Relaxed structures: MnCo2Si

The outermost plane of Co on both faces of a (110) film of MnCo2Si was replaced by Fe, Ni or Rh. The film has 16 atoms in its cell. They relaxed, at the in-plane lattice that an earlier step gave it.

A (110) film of MnCo2Si, about 8 Å thick, spin-polarized, relaxed in PBEsol:
16
Lattice="3.9316 0 0 0 5.5602 0 0 0 18.897" pbc="T T F"
Mn 1.966 2.78 6.392
Si 1.966 0 6.505
Co 0 1.319 6.621
Co 0 4.241 6.621
Si 0 2.78 8.449
Mn 0 0 8.49
Co 1.966 1.393 8.475
Co 1.966 4.167 8.475
Si 1.966 0 10.448
Co 0 1.387 10.422
Mn 1.966 2.78 10.407
Co 0 4.173 10.422
Co 1.966 1.461 12.276
Co 1.966 4.099 12.276
Si 0 2.78 12.392
Mn 0 0 12.505

A (110) film of MnCo2Si, about 8 Å thick, with Fe for the outermost Co, spin-polarized, relaxed in PBEsol:
16
Lattice="3.9316 0 0 0 5.5602 0 0 0 19.1137" pbc="T T F"
Mn 1.966 2.78 6.521
Si 1.966 0 6.603
Fe 0 1.359 6.736
Fe 0 4.201 6.736
Mn 0 0 8.565
Co 1.966 1.402 8.576
Si 0 2.78 8.6
Co 1.966 4.158 8.576
Si 1.966 0 10.513
Co 0 1.378 10.538
Mn 1.966 2.78 10.549
Co 0 4.182 10.538
Fe 1.966 1.421 12.378
Fe 1.966 4.139 12.378
Si 0 2.78 12.51
Mn 0 0 12.593

A (110) film of MnCo2Si, about 8 Å thick, with Ni for the outermost Co, spin-polarized, relaxed in PBEsol:
16
Lattice="3.9316 0 0 0 5.5602 0 0 0 19.1137" pbc="T T F"
Mn 1.966 2.78 6.444
Si 1.966 0 6.63
Ni 0 1.326 6.699
Ni 0 4.235 6.699
Mn 0 0 8.623
Co 1.966 1.402 8.557
Si 0 2.78 8.569
Co 1.966 4.159 8.557
Si 1.966 0 10.545
Mn 1.966 2.78 10.491
Co 0 1.378 10.557
Co 0 4.182 10.557
Ni 1.966 1.454 12.415
Ni 1.966 4.106 12.415
Si 0 2.78 12.484
Mn 0 0 12.67

A (110) film of MnCo2Si, about 8 Å thick, with Rh for the outermost Co, spin-polarized, relaxed in PBEsol:
16
Lattice="3.9316 0 0 0 5.5602 0 0 0 19.1137" pbc="T T F"
Mn 1.966 2.78 6.147
Si 1.966 0 6.498
Rh 0 1.367 6.63
Rh 0 4.194 6.63
Co 1.966 1.404 8.531
Co 1.966 4.156 8.531
Si 0 2.78 8.64
Mn 0 0 8.661
Si 1.966 0 10.473
Mn 1.966 2.78 10.453
Co 0 1.376 10.583
Co 0 4.184 10.583
Rh 1.966 1.414 12.483
Rh 1.966 4.147 12.483
Si 0 2.78 12.616
Mn 0 0 12.967
